Relaxed structures: Li2MgMn3O8

In Li2MgMn3O8, every Li atom was replaced by Na or Cu. Each began in the structure of Li2MgMn3O8, and the atoms and the lattice relaxed within its symmetry.

Na2MgMn3O8 (R-3m), spin-polarized, relaxed in PBE (Quantum ESPRESSO):
{"group": "R-3m", "cell": {"a": 5.945, "c": 15.386}, "sites": [["Mg", "3b", 0, 0, 0.5], ["Mn", "9e", 0, 0.5, 0], ["Na", "6c", 0, 0, 0.1259], ["O", "6c", 0, 0, 0.2695], ["O", "18h", 0.0453, 0.5227, 0.2655]]}
